Relaxed structures: PtPdSe4

Biaxial strain was applied to PtPdSe4 in the (001) plane. Positive strain is tensile. Indices refer to the conventional cell of the ordered crystal (P21/c). The atoms and the rest of the lattice relaxed, so that the only stress is the imposed one.

PtPdSe4 (P21/c), +1% biaxial strain in the (001) plane, relaxed in rev-vdW-DF2 (VASP):
{"group": "P2_1/c", "cell": {"a": 5.846, "b": 5.983, "c": 7.597, "beta": 90.77}, "sites": [["Pd", "2d", 0.5, 0, 0.5], ["Pt", "2a", 0, 0, 0], ["Se", "4e", 0.1142, 0.1217, 0.5962], ["Se", "4e", 0.3863, 0.6198, 0.5958]]}

PtPdSe4 (P21/c), +2% biaxial strain in the (001) plane, relaxed in rev-vdW-DF2 (VASP):
{"group": "P2_1/c", "cell": {"a": 5.904, "b": 6.042, "c": 7.241, "beta": 90.85}, "sites": [["Pd", "2d", 0.5, 0, 0.5], ["Pt", "2a", 0, 0, 0], ["Se", "4e", 0.1143, 0.1219, 0.5997], ["Se", "4e", 0.3855, 0.6192, 0.5994]]}

PtPdSe4 (P21/c), +3% biaxial strain in the (001) plane, relaxed in rev-vdW-DF2 (VASP):
{"group": "P2_1/c", "cell": {"a": 5.962, "b": 6.102, "c": 7.013, "beta": 90.94}, "sites": [["Pd", "2d", 0.5, 0, 0.5], ["Pt", "2a", 0, 0, 0], ["Se", "4e", 0.1155, 0.1224, 0.6023], ["Se", "4e", 0.3848, 0.6187, 0.6017]]}

PtPdSe4 (P21/c), +3% biaxial strain in the (001) plane, other dimensions held, relaxed in rev-vdW-DF2 (VASP):
{"group": "P2_1/c", "cell": {"a": 5.962, "b": 6.102, "c": 7.793, "beta": 90.6}, "sites": [["Pd", "2d", 0.5, 0, 0.5], ["Pt", "2a", 0, 0, 0], ["Se", "4e", 0.1171, 0.1246, 0.5881], ["Se", "4e", 0.3821, 0.6219, 0.5879]]}
